Relaxed structures: Hf2RuAl3

One point defect at a time was put into Hf2RuAl3: Al-on-Ru antisite; Al-on-Hf antisite; C interstitial. The perfect cell has 24 atoms. Its lattice was held, and the atoms relaxed.

A neutral Al-on-Ru antisite in Hf2RuAl3 (R-3m), 24-atom cell, relaxed in r2SCAN:
{"group": "R-3m", "cell": {"a": 10.445, "c": 12.697}, "sites": [["Al", "3a", 0, 0, 0], ["Al", "18g", 0, 0.2492, 0.5], ["Al", "18h", 0.0845, 0.169, 0.1721], ["Hf", "6c", 0, 0, 0.3741], ["Hf", "18h", 0.0007, 0.5004, 0.3715], ["Ru", "9e", 0, 0.5, 0]]}

A neutral Al-on-Ru antisite in Hf2RuAl3 (R-3m), 24-atom cell, relaxed in PBEsol:
{"group": "R-3m", "cell": {"a": 10.405, "c": 12.632}, "sites": [["Al", "3a", 0, 0, 0], ["Al", "18g", 0, 0.2494, 0.5], ["Al", "18h", 0.0844, 0.1687, 0.1724], ["Hf", "6c", 0, 0, 0.374], ["Hf", "18h", 0.0008, 0.5004, 0.3712], ["Ru", "9e", 0, 0.5, 0]]}

A neutral Al-on-Hf antisite in Hf2RuAl3 (R-3m), 24-atom cell, relaxed in r2SCAN:
{"group": "R3m", "cell": {"a": 10.445, "c": 12.697}, "sites": [["Al", "3a", 0, 0, 0.3693], ["Al", "9b", 0.0842, 0.1685, 0.162], ["Al", "9b", 0.1654, 0.0827, 0.832], ["Al", "18c", 0.0009, 0.2537, 0.5029], ["Hf", "3a", 0, 0, 0.6291], ["Hf", "9b", 0.1678, 0.3356, 0.7051], ["Hf", "9b", 0.1707, 0.3413, 0.9616], ["Ru", "3a", 0, 0, 0.0008], ["Ru", "9b", 0.012, 0.506, 0.0004]]}

A neutral Al-on-Hf antisite in Hf2RuAl3 (R-3m), 24-atom cell, relaxed in PBEsol:
{"group": "R3m", "cell": {"a": 10.405, "c": 12.632}, "sites": [["Al", "3a", 0, 0, 0.3691], ["Al", "9b", 0.0842, 0.1684, 0.1618], ["Al", "9b", 0.1654, 0.0827, 0.8316], ["Al", "18c", 0.0008, 0.2535, 0.5032], ["Hf", "3a", 0, 0, 0.6293], ["Hf", "9b", 0.1679, 0.3358, 0.7048], ["Hf", "9b", 0.1706, 0.3412, 0.9619], ["Ru", "3a", 0, 0, 0.0004], ["Ru", "9b", 0.0125, 0.5063, 0.0005]]}

A neutral C interstitial in Hf2RuAl3 (R-3m), 24-atom cell, relaxed in r2SCAN:
25
Lattice="-5.2227 -3.0154 4.2323 -5.2227 3.0154 -4.2323 0 -6.0307 -4.2323" pbc="T T T"
Hf -7.811 -4.536 -4.855
Hf -2.472 -4.336 -4.785
Hf -5.286 0.036 -4.782
Ru -2.97 -1.301 -4.226
Hf -5.229 -2.998 -3.8
Al -6.515 -5.285 -2.439
Al -3.854 -5.294 -2.264
Al -9.107 -5.329 -2.204
Al -1.295 -5.269 -2.195
Al -7.773 -3.017 -2.204
Al -6.551 -0.748 -2.154
Al -5.238 1.524 -2.154
Al -2.642 -3.002 -2.128
Al -3.94 -0.74 -2.057
Al -1.332 -0.734 -2.128
Hf -5.315 -3.23 -0.553
C -6.535 -5.273 -0.447
Ru -2.602 -4.546 -0.067
Ru -5.194 -0.017 -0.094
Hf -7.852 -1.511 0.433
Hf -2.629 -1.497 0.427
Hf -4.992 -6.164 0.528
Al -3.919 -3.783 2.037
Al -5.176 -1.554 1.969
Ru -5.198 -3.012 4.165

A neutral C interstitial in Hf2RuAl3 (R-3m), 24-atom cell, relaxed in PBEsol:
25
Lattice="-5.2025 -3.0036 4.2106 -5.2025 3.0036 -4.2106 0 -6.0073 -4.2106" pbc="T T T"
Hf -7.774 -4.523 -4.83
Hf -2.459 -4.315 -4.76
Hf -5.276 0.042 -4.758
Ru -2.979 -1.284 -4.207
Hf -5.213 -2.988 -3.78
Al -6.487 -5.266 -2.413
Al -3.84 -5.272 -2.251
Al -9.066 -5.313 -2.192
Al -1.287 -5.247 -2.188
Al -7.736 -3.009 -2.192
Al -2.629 -2.988 -2.131
Al -6.523 -0.748 -2.142
Al -5.215 1.518 -2.142
Al -3.924 -0.738 -2.037
Hf -5.297 -3.222 -0.55
C -6.527 -5.243 -0.407
Ru -2.586 -4.525 -0.068
Ru -5.177 -0.015 -0.095
Hf -7.823 -1.5 0.431
Hf -2.619 -1.492 0.417
Hf -4.955 -6.15 0.514
Al -3.903 -3.771 2.022
Al -5.158 -1.548 1.959
Al -6.531 -3.739 2.08
Ru -5.178 -3.007 4.142
